Relaxed structures: MgZr3

In MgZr3, every Mg atom was replaced by Li, Al or Zn. Each began in the structure of MgZr3, and the atoms and the lattice relaxed within its symmetry.

MgZr3 (P63/mmc), relaxed in r2SCAN (our DFT code):
{"group": "P6_3/mmc", "cell": {"a": 6.363, "c": 5.143}, "sites": [["Mg", "2c", "1/3", "2/3", 0.25], ["Zr", "6h", 0.1691, 0.3383, 0.75]]}

MgZr3 (P63/mmc), relaxed in PBEsol (our DFT code):
{"group": "P6_3/mmc", "cell": {"a": 6.274, "c": 5.086}, "sites": [["Mg", "2c", "1/3", "2/3", 0.25], ["Zr", "6h", 0.1682, 0.3365, 0.75]]}

MgZr3 (P63/mmc), relaxed in LDA (GPAW):
{"group": "P6_3/mmc", "cell": {"a": 6.192, "c": 5.028}, "sites": [["Mg", "2c", "1/3", "2/3", 0.25], ["Zr", "6h", 0.1683, 0.3366, 0.75]]}

MgZr3 (P63/mmc), relaxed in SG4 (VASP):
{"group": "P6_3/mmc", "cell": {"a": 6.29, "c": 5.094}, "sites": [["Mg", "2c", "1/3", "2/3", 0.25], ["Zr", "6h", 0.1683, 0.3366, 0.75]]}

MgZr3 (P63/mmc), relaxed in r2SCAN+SOC (our DFT code):
{"group": "P6_3/mmc", "cell": {"a": 6.359, "c": 5.146}, "sites": [["Mg", "2c", "1/3", "2/3", 0.25], ["Zr", "6h", 0.1692, 0.3383, 0.75]]}

MgZr3 (P63/mmc), relaxed in HSE06 (our DFT code):
{"group": "P6_3/mmc", "cell": {"a": 6.37, "c": 5.124}, "sites": [["Mg", "2c", "1/3", "2/3", 0.25], ["Zr", "6h", 0.1696, 0.3392, 0.75]]}

LiZr3 (P63/mmc), relaxed in PBEsol (our DFT code):
{"group": "P6_3/mmc", "cell": {"a": 6.162, "c": 4.977}, "sites": [["Li", "2c", "1/3", "2/3", 0.25], ["Zr", "6h", 0.17, 0.3401, 0.75]]}

LiZr3 (P63/mmc), relaxed in SG4 (VASP):
{"group": "P6_3/mmc", "cell": {"a": 6.181, "c": 4.98}, "sites": [["Li", "2c", "1/3", "2/3", 0.25], ["Zr", "6h", 0.1701, 0.3401, 0.75]]}

LiZr3 (P63/mmc), relaxed in r2SCAN+SOC (our DFT code):
{"group": "P6_3/mmc", "cell": {"a": 6.26, "c": 5.027}, "sites": [["Li", "2c", "1/3", "2/3", 0.25], ["Zr", "6h", 0.1712, 0.3423, 0.75]]}

LiZr3 (P63/mmc), relaxed in HSE06 (our DFT code):
{"group": "P6_3/mmc", "cell": {"a": 6.276, "c": 4.988}, "sites": [["Li", "2c", "1/3", "2/3", 0.25], ["Zr", "6h", 0.1716, 0.3432, 0.75]]}

AlZr3 (P63/mmc), relaxed in SG4 (VASP):
{"group": "P6_3/mmc", "cell": {"a": 6.138, "c": 5.021}, "sites": [["Al", "2c", "1/3", "2/3", 0.25], ["Zr", "6h", 0.1716, 0.3432, 0.75]]}

AlZr3 (P63/mmc), relaxed in r2SCAN+SOC (our DFT code):
{"group": "P6_3/mmc", "cell": {"a": 6.2, "c": 5.064}, "sites": [["Al", "2c", "1/3", "2/3", 0.25], ["Zr", "6h", 0.1721, 0.3442, 0.75]]}

AlZr3 (P63/mmc), relaxed in HSE06 (our DFT code):
{"group": "P6_3/mmc", "cell": {"a": 6.214, "c": 5.042}, "sites": [["Al", "2c", "1/3", "2/3", 0.25], ["Zr", "6h", 0.172, 0.3441, 0.75]]}

ZnZr3 (P63/mmc), relaxed in r2SCAN (our DFT code):
{"group": "P6_3/mmc", "cell": {"a": 6.141, "c": 5.039}, "sites": [["Zn", "2c", "1/3", "2/3", 0.25], ["Zr", "6h", 0.1724, 0.3448, 0.75]]}

ZnZr3 (P63/mmc), relaxed in LDA (GPAW):
{"group": "P6_3/mmc", "cell": {"a": 5.993, "c": 4.908}, "sites": [["Zn", "2c", "1/3", "2/3", 0.25], ["Zr", "6h", 0.1718, 0.3437, 0.75]]}

ZnZr3 (P63/mmc), relaxed in SG4 (VASP):
{"group": "P6_3/mmc", "cell": {"a": 6.083, "c": 4.982}, "sites": [["Zn", "2c", "1/3", "2/3", 0.25], ["Zr", "6h", 0.1716, 0.3432, 0.75]]}

ZnZr3 (P63/mmc), relaxed in r2SCAN+SOC (our DFT code):
{"group": "P6_3/mmc", "cell": {"a": 6.142, "c": 5.035}, "sites": [["Zn", "2c", "1/3", "2/3", 0.25], ["Zr", "6h", 0.1724, 0.3448, 0.75]]}

ZnZr3 (P63/mmc), relaxed in HSE06 (our DFT code):
{"group": "P6_3/mmc", "cell": {"a": 6.15, "c": 5.066}, "sites": [["Zn", "2c", "1/3", "2/3", 0.25], ["Zr", "6h", 0.1722, 0.3445, 0.75]]}

ZnZr3 (P63/mmc), held on the lattice of MgZr3, relaxed in r2SCAN (our DFT code):
{"group": "P6_3/mmc", "cell": {"a": 6.363, "c": 5.143}, "sites": [["Zn", "2c", "1/3", "2/3", 0.25], ["Zr", "6h", 0.1724, 0.3447, 0.75]]}

ZnZr3 (P63/mmc), held on the lattice of MgZr3, relaxed in PBEsol (our DFT code):
{"group": "P6_3/mmc", "cell": {"a": 6.274, "c": 5.086}, "sites": [["Zn", "2c", "1/3", "2/3", 0.25], ["Zr", "6h", 0.1715, 0.343, 0.75]]}

ZnZr3 (P63/mmc), held on the lattice of MgZr3, relaxed in SG4 (VASP):
{"group": "P6_3/mmc", "cell": {"a": 6.29, "c": 5.094}, "sites": [["Zn", "2c", "1/3", "2/3", 0.25], ["Zr", "6h", 0.1715, 0.343, 0.75]]}

ZnZr3 (P63/mmc), held on the lattice of MgZr3, relaxed in r2SCAN+SOC (our DFT code):
{"group": "P6_3/mmc", "cell": {"a": 6.359, "c": 5.146}, "sites": [["Zn", "2c", "1/3", "2/3", 0.25], ["Zr", "6h", 0.1724, 0.3447, 0.75]]}

ZnZr3 (P63/mmc), held on the lattice of MgZr3, relaxed in HSE06 (our DFT code):
{"group": "P6_3/mmc", "cell": {"a": 6.37, "c": 5.124}, "sites": [["Zn", "2c", "1/3", "2/3", 0.25], ["Zr", "6h", 0.1723, 0.3447, 0.75]]}
